Relaxed structures: Pd2Al3

Hydrostatic pressure was applied to Pd2Al3. The atoms and the lattice relaxed at each pressure.

Pd2Al3 (P-3m1), relaxed in optB88-vdW (CP2K):
{"group": "P-3m1", "cell": {"a": 4.24, "c": 5.233}, "sites": [["Al", "1a", 0, 0, 0], ["Al", "2d", "1/3", "2/3", 0.645], ["Pd", "2d", "1/3", "2/3", 0.1602]]}

Pd2Al3 (P-3m1), at 1.5 GPa, relaxed in r2SCAN (our DFT code):
{"group": "P-3m1", "cell": {"a": 4.196, "c": 5.159}, "sites": [["Al", "1a", 0, 0, 0], ["Al", "2d", "1/3", "2/3", 0.6455], ["Pd", "2d", "1/3", "2/3", 0.1573]]}

Pd2Al3 (P-3m1), at 1.5 GPa, relaxed in PBEsol (VASP):
{"group": "P-3m1", "cell": {"a": 4.185, "c": 5.148}, "sites": [["Al", "1a", 0, 0, 0], ["Al", "2d", "1/3", "2/3", 0.645], ["Pd", "2d", "1/3", "2/3", 0.1561]]}

Pd2Al3 (P-3m1), at 1.5 GPa, relaxed in LDA (our DFT code):
{"group": "P-3m1", "cell": {"a": 4.15, "c": 5.106}, "sites": [["Al", "1a", 0, 0, 0], ["Al", "2d", "1/3", "2/3", 0.6451], ["Pd", "2d", "1/3", "2/3", 0.1562]]}

Pd2Al3 (P-3m1), at 1.5 GPa, relaxed in TM (VASP):
{"group": "P-3m1", "cell": {"a": 4.182, "c": 5.149}, "sites": [["Al", "1a", 0, 0, 0], ["Al", "2d", "1/3", "2/3", 0.6439], ["Pd", "2d", "1/3", "2/3", 0.1546]]}

Pd2Al3 (P-3m1), at 1.5 GPa, relaxed in r2SCAN+SOC (our DFT code):
{"group": "P-3m1", "cell": {"a": 4.197, "c": 5.159}, "sites": [["Al", "1a", 0, 0, 0], ["Al", "2d", "1/3", "2/3", 0.6455], ["Pd", "2d", "1/3", "2/3", 0.1572]]}

Pd2Al3 (P-3m1), at 1.5 GPa, relaxed in HSE06 (our DFT code):
{"group": "P-3m1", "cell": {"a": 4.194, "c": 5.157}, "sites": [["Al", "1a", 0, 0, 0], ["Al", "2d", "1/3", "2/3", 0.6447], ["Pd", "2d", "1/3", "2/3", 0.1556]]}

Pd2Al3 (P-3m1), at 1.5 GPa, relaxed in optB88-vdW (CP2K):
{"group": "P-3m1", "cell": {"a": 4.223, "c": 5.214}, "sites": [["Al", "1a", 0, 0, 0], ["Al", "2d", "1/3", "2/3", 0.6448], ["Pd", "2d", "1/3", "2/3", 0.1602]]}

Pd2Al3 (P-3m1), at 3 GPa, relaxed in r2SCAN (our DFT code):
{"group": "P-3m1", "cell": {"a": 4.181, "c": 5.144}, "sites": [["Al", "1a", 0, 0, 0], ["Al", "2d", "1/3", "2/3", 0.6454], ["Pd", "2d", "1/3", "2/3", 0.1574]]}

Pd2Al3 (P-3m1), at 3 GPa, relaxed in PBEsol (VASP):
{"group": "P-3m1", "cell": {"a": 4.171, "c": 5.131}, "sites": [["Al", "1a", 0, 0, 0], ["Al", "2d", "1/3", "2/3", 0.6449], ["Pd", "2d", "1/3", "2/3", 0.1562]]}

Pd2Al3 (P-3m1), at 3 GPa, relaxed in LDA (our DFT code):
{"group": "P-3m1", "cell": {"a": 4.136, "c": 5.092}, "sites": [["Al", "1a", 0, 0, 0], ["Al", "2d", "1/3", "2/3", 0.6449], ["Pd", "2d", "1/3", "2/3", 0.1564]]}

Pd2Al3 (P-3m1), at 3 GPa, relaxed in TM (VASP):
{"group": "P-3m1", "cell": {"a": 4.167, "c": 5.133}, "sites": [["Al", "1a", 0, 0, 0], ["Al", "2d", "1/3", "2/3", 0.6437], ["Pd", "2d", "1/3", "2/3", 0.1548]]}

Pd2Al3 (P-3m1), at 3 GPa, relaxed in r2SCAN+SOC (our DFT code):
{"group": "P-3m1", "cell": {"a": 4.183, "c": 5.144}, "sites": [["Al", "1a", 0, 0, 0], ["Al", "2d", "1/3", "2/3", 0.6453], ["Pd", "2d", "1/3", "2/3", 0.1573]]}

Pd2Al3 (P-3m1), at 3 GPa, relaxed in HSE06 (our DFT code):
{"group": "P-3m1", "cell": {"a": 4.179, "c": 5.142}, "sites": [["Al", "1a", 0, 0, 0], ["Al", "2d", "1/3", "2/3", 0.6445], ["Pd", "2d", "1/3", "2/3", 0.1557]]}

Pd2Al3 (P-3m1), at 3 GPa, relaxed in optB88-vdW (CP2K):
{"group": "P-3m1", "cell": {"a": 4.207, "c": 5.197}, "sites": [["Al", "1a", 0, 0, 0], ["Al", "2d", "1/3", "2/3", 0.6446], ["Pd", "2d", "1/3", "2/3", 0.1603]]}

Pd2Al3 (P-3m1), at 4.5 GPa, relaxed in r2SCAN (our DFT code):
{"group": "P-3m1", "cell": {"a": 4.167, "c": 5.129}, "sites": [["Al", "1a", 0, 0, 0], ["Al", "2d", "1/3", "2/3", 0.6452], ["Pd", "2d", "1/3", "2/3", 0.1575]]}

Pd2Al3 (P-3m1), at 4.5 GPa, relaxed in PBEsol (VASP):
{"group": "P-3m1", "cell": {"a": 4.157, "c": 5.117}, "sites": [["Al", "1a", 0, 0, 0], ["Al", "2d", "1/3", "2/3", 0.6447], ["Pd", "2d", "1/3", "2/3", 0.1564]]}

Pd2Al3 (P-3m1), at 4.5 GPa, relaxed in LDA (our DFT code):
{"group": "P-3m1", "cell": {"a": 4.123, "c": 5.078}, "sites": [["Al", "1a", 0, 0, 0], ["Al", "2d", "1/3", "2/3", 0.6447], ["Pd", "2d", "1/3", "2/3", 0.1565]]}

Pd2Al3 (P-3m1), at 4.5 GPa, relaxed in TM (VASP):
{"group": "P-3m1", "cell": {"a": 4.154, "c": 5.119}, "sites": [["Al", "1a", 0, 0, 0], ["Al", "2d", "1/3", "2/3", 0.6436], ["Pd", "2d", "1/3", "2/3", 0.1549]]}

Pd2Al3 (P-3m1), at 4.5 GPa, relaxed in r2SCAN+SOC (our DFT code):
{"group": "P-3m1", "cell": {"a": 4.169, "c": 5.129}, "sites": [["Al", "1a", 0, 0, 0], ["Al", "2d", "1/3", "2/3", 0.6451], ["Pd", "2d", "1/3", "2/3", 0.1574]]}

Pd2Al3 (P-3m1), at 4.5 GPa, relaxed in HSE06 (our DFT code):
{"group": "P-3m1", "cell": {"a": 4.165, "c": 5.127}, "sites": [["Al", "1a", 0, 0, 0], ["Al", "2d", "1/3", "2/3", 0.6443], ["Pd", "2d", "1/3", "2/3", 0.1558]]}

Pd2Al3 (P-3m1), at 4.5 GPa, relaxed in optB88-vdW (CP2K):
{"group": "P-3m1", "cell": {"a": 4.192, "c": 5.18}, "sites": [["Al", "1a", 0, 0, 0], ["Al", "2d", "1/3", "2/3", 0.6444], ["Pd", "2d", "1/3", "2/3", 0.1603]]}
